Relaxed structures: AlSb

A uniaxial stress strained AlSb along [010]. Positive strain is tensile. The atoms and the rest of the lattice relaxed, so that the only stress is the imposed one.

AlSb (Cmcm), -3% uniaxial strain along [010], relaxed in PBEsol:
{"group": "Cmcm", "cell": {"a": 5.613, "b": 6.124, "c": 5.271}, "sites": [["Al", "4c", 0, 0.3626, 0.75], ["Sb", "4c", 0, 0.1821, 0.25]]}

AlSb (Cmcm), -1.5% uniaxial strain along [010], relaxed in PBEsol:
{"group": "Cmcm", "cell": {"a": 5.605, "b": 6.219, "c": 5.229}, "sites": [["Al", "4c", 0, 0.3673, 0.75], ["Sb", "4c", 0, 0.1839, 0.25]]}

AlSb (Cmcm), +1.5% uniaxial strain along [010], relaxed in PBEsol:
{"group": "Cmcm", "cell": {"a": 5.595, "b": 6.408, "c": 5.16}, "sites": [["Al", "4c", 0, 0.3744, 0.75], ["Sb", "4c", 0, 0.1876, 0.25]]}

AlSb (Cmcm), +3% uniaxial strain along [010], relaxed in PBEsol:
{"group": "Cmcm", "cell": {"a": 5.584, "b": 6.503, "c": 5.144}, "sites": [["Al", "4c", 0, 0.3767, 0.75], ["Sb", "4c", 0, 0.1909, 0.25]]}

AlSb (Cmcm), +3% uniaxial strain along [010], other dimensions held, relaxed in PBEsol:
{"group": "Cmcm", "cell": {"a": 5.601, "b": 6.503, "c": 5.186}, "sites": [["Al", "4c", 0, 0.3751, 0.75], ["Sb", "4c", 0, 0.1929, 0.25]]}
